Computed properties of In2CuVS4 (Amm2)

This crystal was built from In2CuMnS4 (I-42m) by rearranging the Mn and Cu atoms into a pattern of space group Amm2, then replacing Mn by V.

How was it computed?
We optimised the atoms and lattice with plane-wave PBEsol in VASP, keeping the symmetry. We then ran the hybrid HSE06 (VASP) on the result. For comparison we relaxed it with the machine-learned potential MACE-MPA-0.

Computing times, on virtual CPUs of a shared Intel Xeon server
Method | k-points | One run
PBEsol (VASP) | 9×6×6 | not given
TASK (VASP) | 9×6×6 | not given
r2SCAN (GPAW) | 9×6×6 | 8.2 min on 8 CPUs
HSEsol (VASP) | 5×3×3 | not given
HSE06 (VASP) | 8×6×6 | not given
MACE-MPA-0 | n/a | under 1 s on 1 CPU
PBEsol+DMFT (w2dynamics) | 8×6×6 | not given
One run is the wall time to compute the 8-atom cell from scratch, at fixed geometry with those k-points, plus any analysis of its bands, orbitals and charges, which differs between methods. HSE06 (VASP) takes its exact exchange from every second k-point along each axis. DMFT's k-points and times are for primitive cells, which can have fewer atoms, and one run covers its bands and all the iterations of its loop.

The formation energy's elemental references include the S8 molecule. HSE06 tends to make a metal's bands too wide and its moments too large, so a GGA is often nearer to measurement. The spins were started parallel, and another order may lie lower.

Where are the atoms?
The crystal is orthorhombic (Amm2). Its primitive cell in extended XYZ format, in Å:
8
Lattice="-2.7926 -2.7926 0 -2.5852 2.5852 -6.0547 2.5852 -2.5852 -6.0547" pbc="T T T"
S -1.413 1.413 -4.761
S 1.382 -1.382 -4.761
S -1.412 -1.381 -6.846
S -1.412 -1.381 -1.616
V -0.015 0.015 -5.786
Cu -0.015 0.015 -0.34
In -0.326 -2.466 -9.136
In -2.497 -0.296 -9.136

What does the calculation predict?
Property | Method and value
Formation energy (eV/atom) | PBEsol gives −0.406, MACE-MPA-0 gives −0.433
Spin moment per atom (μB) | PBEsol gives 0.24, HSE06 gives 0.25
Volume per atom (Å³) | PBEsol gives 21.86, MACE-MPA-0 gives 23.02
Bulk modulus (GPa) | MACE-MPA-0 gives 47

It has no band gap in PBEsol. It has none in HSE06 either. r2SCAN in the program GPAW disagrees on the formation energy, giving −0.609 eV/atom. Dynamical mean-field theory (PBEsol+DMFT in w2dynamics; U = 4.9 eV and J = 0.64 eV on V d; a static U of 3 eV on S p) describes the paramagnet at 600 K. Such results depend on U and J, and some true Mott insulators stay metals. The paramagnet is a bad metal, in which d electrons of V scatter too strongly to form quasiparticles, so it has no mass enhancement. It has unscreened d moments of up to 2.0 μB.

What is known of its stability?
At 0 K, MACE-MPA-0 finds no imaginary vibration in a supercell of 16 atoms.